Relaxed structures: NiAgPd2In2

In NiAgPd2In2, every In atom was replaced by Al, Sn or Au. Each began in the structure of NiAgPd2In2, and the atoms and the lattice relaxed within its symmetry.

NiAgPd2In2 (P3m1), relaxed in PBEsol (our DFT code):
{"group": "P3m1", "cell": {"a": 4.462, "c": 5.528}, "sites": [["Ag", "1a", 0, 0, 0.9907], ["In", "1b", "1/3", "2/3", 0.3096], ["In", "1c", "2/3", "1/3", 0.7], ["Ni", "1b", "1/3", "2/3", 0.8081], ["Pd", "1a", 0, 0, 0.4989], ["Pd", "1c", "2/3", "1/3", 0.1927]]}

NiAgPd2Al2 (P3m1), relaxed in r2SCAN (GPAW):
{"group": "P3m1", "cell": {"a": 4.242, "c": 5.465}, "sites": [["Ag", "1a", 0, 0, 0.988], ["Al", "1b", "1/3", "2/3", 0.3211], ["Al", "1c", "2/3", "1/3", 0.6999], ["Ni", "1b", "1/3", "2/3", 0.7798], ["Pd", "1a", 0, 0, 0.5002], ["Pd", "1c", "2/3", "1/3", 0.211]]}

NiAgPd2Al2 (P3m1), relaxed in HSE06 (our DFT code):
{"group": "P3m1", "cell": {"a": 4.228, "c": 5.497}, "sites": [["Ag", "1a", 0, 0, 0.9888], ["Al", "1b", "1/3", "2/3", 0.3199], ["Al", "1c", "2/3", "1/3", 0.7023], ["Ni", "1b", "1/3", "2/3", 0.7703], ["Pd", "1a", 0, 0, 0.501], ["Pd", "1c", "2/3", "1/3", 0.2177]]}

NiAgPd2Sn2 (P3m1), relaxed in r2SCAN (GPAW):
{"group": "P3m1", "cell": {"a": 4.497, "c": 5.693}, "sites": [["Ag", "1a", 0, 0, 0.9953], ["Ni", "1b", "1/3", "2/3", 0.7542], ["Pd", "1a", 0, 0, 0.5052], ["Pd", "1c", "2/3", "1/3", 0.2254], ["Sn", "1b", "1/3", "2/3", 0.2907], ["Sn", "1c", "2/3", "1/3", 0.7293]]}

NiAgPd2Sn2 (P3m1), relaxed in HSE06 (our DFT code):
{"group": "P3m1", "cell": {"a": 4.476, "c": 5.713}, "sites": [["Ag", "1a", 0, 0, 0.9948], ["Ni", "1b", "1/3", "2/3", 0.7522], ["Pd", "1a", 0, 0, 0.5043], ["Pd", "1c", "2/3", "1/3", 0.2264], ["Sn", "1b", "1/3", "2/3", 0.2939], ["Sn", "1c", "2/3", "1/3", 0.7285]]}

NiAgPd2Au2 (P3m1), spin-polarized, relaxed in r2SCAN (GPAW):
{"group": "P3m1", "cell": {"a": 4.478, "c": 5.492}, "sites": [["Ag", "1a", 0, 0, 0.9931], ["Au", "1b", "1/3", "2/3", 0.3214], ["Au", "1c", "2/3", "1/3", 0.6896], ["Ni", "1b", "1/3", "2/3", 0.8159], ["Pd", "1a", 0, 0, 0.4994], ["Pd", "1c", "2/3", "1/3", 0.1806]]}

NiAgPd2Au2 (P3m1), spin-polarized, relaxed in HSE06 (our DFT code) (doubtful):
{"group": "P3m1", "cell": {"a": 4.473, "c": 5.53}, "sites": [["Ag", "1a", 0, 0, 0.9934], ["Au", "1b", "1/3", "2/3", 0.3281], ["Au", "1c", "2/3", "1/3", 0.6802], ["Ni", "1b", "1/3", "2/3", 0.8259], ["Pd", "1a", 0, 0, 0.4982], ["Pd", "1c", "2/3", "1/3", 0.1741]]}

NiAgPd2Au2 (P3m1), held on the lattice of NiAgPd2In2, spin-polarized, relaxed in PBEsol (our DFT code):
{"group": "P3m1", "cell": {"a": 4.462, "c": 5.528}, "sites": [["Ag", "1a", 0, 0, 0.9917], ["Au", "1b", "1/3", "2/3", 0.3262], ["Au", "1c", "2/3", "1/3", 0.6865], ["Ni", "1b", "1/3", "2/3", 0.818], ["Pd", "1a", 0, 0, 0.4991], ["Pd", "1c", "2/3", "1/3", 0.1784]]}

NiAgPd2Au2 (P3m1), held on the lattice of NiAgPd2In2, spin-polarized, relaxed in r2SCAN (GPAW):
{"group": "P3m1", "cell": {"a": 4.496, "c": 5.575}, "sites": [["Ag", "1a", 0, 0, 0.9937], ["Au", "1b", "1/3", "2/3", 0.3212], ["Au", "1c", "2/3", "1/3", 0.6905], ["Ni", "1b", "1/3", "2/3", 0.8137], ["Pd", "1a", 0, 0, 0.5005], ["Pd", "1c", "2/3", "1/3", 0.1805]]}

NiAgPd2Au2 (P3m1), held on the lattice of NiAgPd2In2, spin-polarized, relaxed in HSE06 (our DFT code):
{"group": "P3m1", "cell": {"a": 4.499, "c": 5.578}, "sites": [["Ag", "1a", 0, 0, 0.9938], ["Au", "1b", "1/3", "2/3", 0.3277], ["Au", "1c", "2/3", "1/3", 0.6806], ["Ni", "1b", "1/3", "2/3", 0.8247], ["Pd", "1a", 0, 0, 0.4987], ["Pd", "1c", "2/3", "1/3", 0.1745]]}
